Computed properties of Y3Pt2Ga4 (C2/m)

The starting structure is a calculated one from the Alexandria database (agm005598052).

The geometry is from r2SCAN (VASP, 450 eV cutoff) under symmetry constraints. Values from PBEsol (GPAW) and the machine-learned potential PET-OMat-S follow a separate relaxation.

Computing times, on virtual CPUs of a shared Intel Xeon server
Method | k-points | One run
r2SCAN (VASP) | 9×9×4 | not given
r2SCAN (GPAW) | 9×9×4 | 5.6 min on 8 CPUs
PBEsol (GPAW) | 9×9×4 | 86 s on 8 CPUs
mTASK (VASP) | 9×9×4 | not given
PET-OMat-S | n/a | under 1 s on 1 CPU
One run is the wall time to compute the 9-atom cell from scratch, at fixed geometry with those k-points, plus any analysis of its bands, orbitals and charges, which differs between methods.

The density of states is a broadened average over interpolated bands, and can be 20% or more from the value at the Fermi level itself.

Property | r2SCAN | PBEsol | PET-OMat-S
Formation energy (eV/atom) | −1.060 | −0.968 | −0.950
Volume per atom (Å³) | 20.03 | 19.55 | 20.31
Bulk modulus (GPa) | n/a | n/a | 89
Density of states at E_F (states/eV per atom) | 0.31 | 0.37 | n/a

It has no band gap in r2SCAN.

At 0 K, PET-OMat-S finds no imaginary vibration in a supercell of 72 atoms.

{"space_group": "C2/m (No. 12)", "abc_angstrom": [10.6, 4.359, 8.438], "angles": [90, 112.36, 90], "sites": [["Ga", "4i", 0.0188, 0, 0.3571], ["Ga", "4i", 0.744, 0, 0.0842], ["Y", "2a", 0, 0, 0], ["Y", "4i", 0.3196, 0, 0.3574], ["Pt", "4i", 0.6001, 0, 0.2693]]}